Relaxed structures: Ba8Sb4OH2

Biaxial strain was applied to Ba8Sb4OH2 in the (001) plane. Positive strain is tensile. Indices refer to the conventional cell of the ordered crystal (I4/mmm). The atoms and the rest of the lattice relaxed, so that the only stress is the imposed one.

Ba8Sb4OH2 (I4/mmm), relaxed in PBEsol (VASP):
{"group": "I4/mmm", "cell": {"a": 5.176, "c": 37.489}, "sites": [["Ba", "4c", 0, 0.5, 0], ["Ba", "4d", 0, 0.5, 0.25], ["Ba", "4e", 0, 0, 0.0845], ["Ba", "4e", 0, 0, 0.3406], ["H", "4e", 0, 0, 0.2707], ["O", "2a", 0, 0, 0], ["Sb", "4e", 0, 0, 0.18], ["Sb", "4e", 0, 0, 0.4331]]}

Ba8Sb4OH2 (I4/mmm), -2.4% biaxial strain in the (001) plane, relaxed in PBEsol (VASP):
{"group": "I4/mmm", "cell": {"a": 5.052, "c": 37.944}, "sites": [["Ba", "4c", 0, 0.5, 0], ["Ba", "4d", 0, 0.5, 0.25], ["Ba", "4e", 0, 0, 0.0855], ["Ba", "4e", 0, 0, 0.3404], ["H", "4e", 0, 0, 0.2711], ["O", "2a", 0, 0, 0], ["Sb", "4e", 0, 0, 0.1804], ["Sb", "4e", 0, 0, 0.4325]]}

Ba8Sb4OH2 (I4/mmm), -1.2% biaxial strain in the (001) plane, relaxed in PBEsol (VASP):
{"group": "I4/mmm", "cell": {"a": 5.114, "c": 37.711}, "sites": [["Ba", "4c", 0, 0.5, 0], ["Ba", "4d", 0, 0.5, 0.25], ["Ba", "4e", 0, 0, 0.085], ["Ba", "4e", 0, 0, 0.3405], ["H", "4e", 0, 0, 0.2709], ["O", "2a", 0, 0, 0], ["Sb", "4e", 0, 0, 0.1802], ["Sb", "4e", 0, 0, 0.4328]]}

Ba8Sb4OH2 (I4/mmm), +1.2% biaxial strain in the (001) plane, relaxed in PBEsol (VASP):
{"group": "I4/mmm", "cell": {"a": 5.238, "c": 37.275}, "sites": [["Ba", "4c", 0, 0.5, 0], ["Ba", "4d", 0, 0.5, 0.25], ["Ba", "4e", 0, 0, 0.084], ["Ba", "4e", 0, 0, 0.3408], ["H", "4e", 0, 0, 0.2706], ["O", "2a", 0, 0, 0], ["Sb", "4e", 0, 0, 0.1798], ["Sb", "4e", 0, 0, 0.4335]]}

Ba8Sb4OH2 (I4/mmm), +2.4% biaxial strain in the (001) plane, relaxed in PBEsol (VASP):
{"group": "I4/mmm", "cell": {"a": 5.3, "c": 37.072}, "sites": [["Ba", "4c", 0, 0.5, 0], ["Ba", "4d", 0, 0.5, 0.25], ["Ba", "4e", 0, 0, 0.0835], ["Ba", "4e", 0, 0, 0.341], ["H", "4e", 0, 0, 0.2706], ["O", "2a", 0, 0, 0], ["Sb", "4e", 0, 0, 0.1797], ["Sb", "4e", 0, 0, 0.4339]]}

Ba8Sb4OH2 (I4/mmm), +2.4% biaxial strain in the (001) plane, other dimensions held, relaxed in PBEsol (VASP):
{"group": "I4/mmm", "cell": {"a": 5.3, "c": 37.488}, "sites": [["Ba", "4c", 0, 0.5, 0], ["Ba", "4d", 0, 0.5, 0.25], ["Ba", "4e", 0, 0, 0.0837], ["Ba", "4e", 0, 0, 0.3408], ["H", "4e", 0, 0, 0.2707], ["O", "2a", 0, 0, 0], ["Sb", "4e", 0, 0, 0.1799], ["Sb", "4e", 0, 0, 0.4338]]}
